Relaxed structures: Ag9Cu

Biaxial strain was applied to Ag9Cu in the (100) plane. Positive strain is tensile. Indices refer to the conventional cell of the ordered crystal (P4/m). On the cubic axes of the simpler crystal in which Cu and Ag aren't told apart, (100) is of the type {310}. The atoms and the rest of the lattice relaxed, so that the only stress is the imposed one.

Ag9Cu (P4/m), relaxed in PBEsol (VASP):
{"group": "P4/m", "cell": {"a": 6.364, "c": 3.984}, "sites": [["Ag", "1d", 0.5, 0.5, 0.5], ["Ag", "4j", 0.1981, 0.394, 0], ["Ag", "4k", 0.0969, 0.7056, 0.5], ["Cu", "1a", 0, 0, 0]]}

Ag9Cu (P4/m), -3% biaxial strain in the (100) plane, relaxed in r2SCAN (VASP):
{"group": "P2/m", "cell": {"a": 6.246, "b": 3.921, "c": 6.707, "beta": 90.99}, "sites": [["Ag", "1h", 0.5, 0.5, 0.5], ["Ag", "2m", 0.1986, 0, 0.3944], ["Ag", "2m", 0.397, 0, 0.8033], ["Ag", "2n", 0.0988, 0.5, 0.7046], ["Ag", "2n", 0.2893, 0.5, 0.0942], ["Cu", "1a", 0, 0, 0]]}

Ag9Cu (P4/m), -3% biaxial strain in the (100) plane, relaxed in PBEsol (VASP):
{"group": "P2/m", "cell": {"a": 6.174, "b": 3.865, "c": 6.623, "beta": 90.96}, "sites": [["Ag", "1h", 0.5, 0.5, 0.5], ["Ag", "2m", 0.1987, 0, 0.3951], ["Ag", "2m", 0.3974, 0, 0.803], ["Ag", "2n", 0.0989, 0.5, 0.7044], ["Ag", "2n", 0.2901, 0.5, 0.0946], ["Cu", "1a", 0, 0, 0]]}

Ag9Cu (P4/m), -1.5% biaxial strain in the (100) plane, relaxed in r2SCAN (VASP):
{"group": "P2/m", "cell": {"a": 6.342, "b": 3.982, "c": 6.571, "beta": 90.62}, "sites": [["Ag", "1h", 0.5, 0.5, 0.5], ["Ag", "2m", 0.1984, 0, 0.3939], ["Ag", "2m", 0.395, 0, 0.8026], ["Ag", "2n", 0.0977, 0.5, 0.7052], ["Ag", "2n", 0.2917, 0.5, 0.0956], ["Cu", "1a", 0, 0, 0]]}

Ag9Cu (P4/m), -1.5% biaxial strain in the (100) plane, relaxed in PBEsol (VASP):
{"group": "P2/m", "cell": {"a": 6.269, "b": 3.924, "c": 6.492, "beta": 90.62}, "sites": [["Ag", "1h", 0.5, 0.5, 0.5], ["Ag", "2m", 0.1985, 0, 0.3946], ["Ag", "2m", 0.3956, 0, 0.8024], ["Ag", "2n", 0.0978, 0.5, 0.7049], ["Ag", "2n", 0.2923, 0.5, 0.0959], ["Cu", "1a", 0, 0, 0]]}

Ag9Cu (P4/m), +1.5% biaxial strain in the (100) plane, relaxed in r2SCAN (VASP):
{"group": "P2/m", "cell": {"a": 6.298, "b": 4.103, "c": 6.535, "beta": 90.84}, "sites": [["Ag", "1h", 0.5, 0.5, 0.5], ["Ag", "2m", 0.1984, 0, 0.3914], ["Ag", "2m", 0.3923, 0, 0.8027], ["Ag", "2n", 0.0976, 0.5, 0.7038], ["Ag", "2n", 0.2931, 0.5, 0.0958], ["Cu", "1a", 0, 0, 0]]}

Ag9Cu (P4/m), +1.5% biaxial strain in the (100) plane, relaxed in PBEsol (VASP):
{"group": "P2/m", "cell": {"a": 6.227, "b": 4.044, "c": 6.46, "beta": 90.71}, "sites": [["Ag", "1h", 0.5, 0.5, 0.5], ["Ag", "2m", 0.1985, 0, 0.3924], ["Ag", "2m", 0.3932, 0, 0.8025], ["Ag", "2n", 0.0978, 0.5, 0.7035], ["Ag", "2n", 0.2936, 0.5, 0.096], ["Cu", "1a", 0, 0, 0]]}

Ag9Cu (P4/m), +3% biaxial strain in the (100) plane, relaxed in r2SCAN (VASP):
{"group": "P2/m", "cell": {"a": 6.155, "b": 4.164, "c": 6.632, "beta": 91.74}, "sites": [["Ag", "1h", 0.5, 0.5, 0.5], ["Ag", "2m", 0.1986, 0, 0.3901], ["Ag", "2m", 0.3914, 0, 0.8035], ["Ag", "2n", 0.0983, 0.5, 0.7018], ["Ag", "2n", 0.2921, 0.5, 0.0949], ["Cu", "1a", 0, 0, 0]]}

Ag9Cu (P4/m), +3% biaxial strain in the (100) plane, relaxed in PBEsol (VASP):
{"group": "P2/m", "cell": {"a": 6.089, "b": 4.104, "c": 6.556, "beta": 91.73}, "sites": [["Ag", "1h", 0.5, 0.5, 0.5], ["Ag", "2m", 0.1987, 0, 0.3911], ["Ag", "2m", 0.3924, 0, 0.8031], ["Ag", "2n", 0.0984, 0.5, 0.7017], ["Ag", "2n", 0.2927, 0.5, 0.0951], ["Cu", "1a", 0, 0, 0]]}

Ag9Cu (P4/m), +3% biaxial strain in the (100) plane, other dimensions held, relaxed in r2SCAN (VASP):
{"group": "P2/m", "cell": {"a": 6.438, "b": 4.164, "c": 6.632, "beta": 90.0}, "sites": [["Ag", "1h", 0.5, 0.5, 0.5], ["Ag", "2m", 0.1983, 0, 0.3912], ["Ag", "2m", 0.3917, 0, 0.8028], ["Ag", "2n", 0.0975, 0.5, 0.7047], ["Ag", "2n", 0.2932, 0.5, 0.0956], ["Cu", "1a", 0, 0, 0]]}

Ag9Cu (P4/m), +3% biaxial strain in the (100) plane, other dimensions held, relaxed in PBEsol (VASP):
{"group": "P2/m", "cell": {"a": 6.364, "b": 4.104, "c": 6.555, "beta": 90.0}, "sites": [["Ag", "1h", 0.5, 0.5, 0.5], ["Ag", "2m", 0.1984, 0, 0.3924], ["Ag", "2m", 0.3928, 0, 0.8026], ["Ag", "2n", 0.0977, 0.5, 0.7043], ["Ag", "2n", 0.2937, 0.5, 0.096], ["Cu", "1a", 0, 0, 0]]}
